Magnetic moments of RbK3Cr2F12 (P-4m2)

The starting structure is that of RbK3Mn2F12 (P-4m2), with Mn replaced by Cr.

Method
VASP relaxed the atoms and the lattice in PBE+U, with PBE PAW potentials (F, K_sv, Cr_pv, Rb_sv), a 520 eV cutoff, Gaussian smearing of 0.05 eV, U = 3.7 eV on Cr d and 4×4×3 k-points along the computed cell's own vectors. r2SCAN was run once at that geometry, with no U, from the same starting spins. Its potential for Cr has the 3p shell in the core. The spins are collinear and spin–orbit coupling is left out, so no moment has an orbital part. An atom's moment is the part within a sphere round it, so the atoms' moments needn't add up to the cell's. In a test, such moments on V to Ni lay typically 0.2 to 0.4 μB from measured ordered moments. In a test, a search of spin orders like the one below ended with antiparallel spins for three in four known antiferromagnets, and with parallel ones for seven in eight ferromagnets.

Computing times, on virtual CPUs of a shared Intel Xeon server
Method | k-points | Work | Runs | Total CPU time
PBE+U (VASP) | 4×4×3 | 1 cell of 18 atoms, relaxed | 5 | 66 min
r2SCAN (VASP) | 4×4×3 | 1 cell of 18 atoms, fixed geometry | 1 | 71 min
A total includes any relaxation, mostly from another method's geometry, and further runs for band edges, spin states, other properties or references, whose cells and meshes can differ.

The PBE+U formation energy is against the pure elements, each relaxed by the same method but with no U on Cr. It includes the fitted corrections of Wang et al. (2021) that the Materials Project uses: −0.462 eV for each F and −1.999 eV for each Cr. In a test on known compounds, such values lay typically 0.05 eV per atom from measured enthalpies, and over 0.18 in one case of ten. It doesn't show whether the crystal is stable against other compounds.

Results
Net spin moment of the 18-atom cell: PBE+U gives 4.00 μB, r2SCAN gives 4.01 μB
Formation energy: PBE+U gives −2.972 eV/atom
Volume: PBE+U gives 17.02 Å³ per atom

In PBE+U the state given has parallel spins, and a gap at the computed k-points. Its spins started with sizes of 4 μB on Cr. The crystal was first relaxed from a start with parallel spins, and one other pattern of signs was then tried at that geometry. The first state is the one given. The other had antiparallel spins that cancel, and lay within 1 meV per atom of Cr of it, above or below. So small a difference leaves the true order open. The relaxation kept the symmetry of the atoms and their starting spins. Any distortions of under 0.02 Å were then averaged out.

Structure
The crystal is tetragonal, P-4m2 (No. 115), with a = 6.069 Å, c = 8.315 Å. These and the sites are of the conventional cell, and the computed one has 18 atoms.

Element | Site | Position | Spin moment in PBE+U (μB) | Spin moment in r2SCAN (μB)
F | 2g | 0, 1/2, 0.4660 | −0.02 | −0.01
F | 2g | 0, 1/2, 0.0228 | −0.02 | −0.02
F | 8l | 0.2159, 0.2808, 0.2438 | 0.00 | 0.01
K | 1a | 0, 0, 0 | 0.00 | 0.00
K | 1b | 1/2, 1/2, 0 | 0.00 | 0.00
K | 1d | 0, 0, 1/2 | 0.00 | 0.00
Cr | 2g | 0, 1/2, 0.2438 | 2.01 | 1.95
Rb | 1c | 1/2, 1/2, 1/2 | 0.00 | 0.00